Relaxed structures: Hf4Fe3Pt

In Hf4Fe3Pt, the spins of the Fe atoms were started parallel, alternating in sign from one plane of Fe to the next, or absent. The atoms, the lattice and the sizes of the moments relaxed in each state.

Hf4Fe3Pt (Pmmm), spins ferromagnetic, relaxed in r2SCAN (VASP):
{"group": "Pmmm", "cell": {"a": 3.203, "b": 4.537, "c": 8.953}, "sites": [["Fe", "1f", 0.5, 0.5, 0], ["Fe", "2s", 0.5, 0, 0.2525], ["Hf", "1a", 0, 0, 0], ["Hf", "1c", 0, 0, 0.5], ["Hf", "2r", 0, 0.5, 0.2368], ["Pt", "1h", 0.5, 0.5, 0.5]]}

Hf4Fe3Pt (Pmmm), spins ferromagnetic, relaxed in PBEsol (GPAW):
{"group": "Pmmm", "cell": {"a": 3.185, "b": 4.501, "c": 8.861}, "sites": [["Fe", "1f", 0.5, 0.5, 0], ["Fe", "2s", 0.5, 0, 0.2505], ["Hf", "1a", 0, 0, 0], ["Hf", "1c", 0, 0, 0.5], ["Hf", "2r", 0, 0.5, 0.2371], ["Pt", "1h", 0.5, 0.5, 0.5]]}

Hf4Fe3Pt (Pmmm), spins alternating (100) planes, relaxed in r2SCAN (VASP):
{"group": "Pmmm", "cell": {"a": 3.18, "b": 4.538, "c": 9.004}, "sites": [["Fe", "1f", 0.5, 0.5, 0], ["Fe", "2s", 0.5, 0, 0.252], ["Hf", "1a", 0, 0, 0], ["Hf", "1c", 0, 0, 0.5], ["Hf", "2r", 0, 0.5, 0.2377], ["Pt", "1h", 0.5, 0.5, 0.5]]}

Hf4Fe3Pt (Pmmm), spins alternating (100) planes, relaxed in PBEsol (GPAW):
{"group": "Pmmm", "cell": {"a": 3.159, "b": 4.511, "c": 8.901}, "sites": [["Fe", "1f", 0.5, 0.5, 0], ["Fe", "2s", 0.5, 0, 0.2495], ["Hf", "1a", 0, 0, 0], ["Hf", "1c", 0, 0, 0.5], ["Hf", "2r", 0, 0.5, 0.2375], ["Pt", "1h", 0.5, 0.5, 0.5]]}

Hf4Fe3Pt (Pmmm), no spin, relaxed in r2SCAN (VASP):
{"group": "Pmmm", "cell": {"a": 3.169, "b": 4.511, "c": 8.925}, "sites": [["Fe", "1f", 0.5, 0.5, 0], ["Fe", "2s", 0.5, 0, 0.2471], ["Hf", "1a", 0, 0, 0], ["Hf", "1c", 0, 0, 0.5], ["Hf", "2r", 0, 0.5, 0.2379], ["Pt", "1h", 0.5, 0.5, 0.5]]}

Hf4Fe3Pt (Pmmm), no spin, relaxed in PBEsol (GPAW):
{"group": "Pmmm", "cell": {"a": 3.152, "b": 4.508, "c": 8.889}, "sites": [["Fe", "1f", 0.5, 0.5, 0], ["Fe", "2s", 0.5, 0, 0.2478], ["Hf", "1a", 0, 0, 0], ["Hf", "1c", 0, 0, 0.5], ["Hf", "2r", 0, 0.5, 0.2377], ["Pt", "1h", 0.5, 0.5, 0.5]]}
